Monoclinic HfSn2SSe5 from first principles

The starting structure is that of SnSe2 (P-3m1), with 1/3 of the Sn replaced by Hf and 1/6 of the Se replaced by S in one ordered arrangement.

How was it computed?
Structure relaxed by PBE+D3(BJ) in the program VASP. Relaxed separately: the machine-learned potential SevenNet-l3i5+D3(BJ).

Computing times, on virtual CPUs of a shared server
Method | k-points | One run
PBE+D3(BJ) (VASP) | 6×6×3 | 5.8 min on 1 CPU
SevenNet-l3i5+D3(BJ) | n/a | 1.3 s on 1 CPU
One run is the wall time to compute the 9-atom cell from scratch, at fixed geometry with those k-points, plus any analysis of its bands, orbitals and charges, which differs between methods.

The formation energy's elemental references include the S8 molecule.

Where are the atoms?
Monoclinic, Cm (No. 8), with a = 13.707 Å, b = 3.782 Å, c = 8.979 Å, β = 104.6°
S 2a (0.6340, 0, 0.029)
Se 2a (0.3150, 0, 0.353), 2a (0.3523, 0, 0.980), 2a (0.9769, 0, 0.697), 2a (0.0335, 0, 0.317), 2a (0.6861, 0, 0.629)
Sn 2a (0.9974, 0, 0.009), 2a (0.3302, 0, 0.669)
Hf 2a (0.6746, 0, 0.317)

Hf has 1 S at 2.51 and 5 Se at 2.66 to 2.76 Å.

What does the calculation predict?
Formation energy (eV/atom): PBE+D3(BJ) gives −0.684, SevenNet-l3i5+D3(BJ) gives −0.732
Volume per atom (Å³): PBE+D3(BJ) gives 25.03, SevenNet-l3i5+D3(BJ) gives 25.00
Bulk modulus (GPa): SevenNet-l3i5+D3(BJ) gives 32

It has no band gap in PBE+D3(BJ).

What is known of its stability?
At 0 K, SevenNet-l3i5+D3(BJ) finds no imaginary vibration in a supercell of 18 atoms.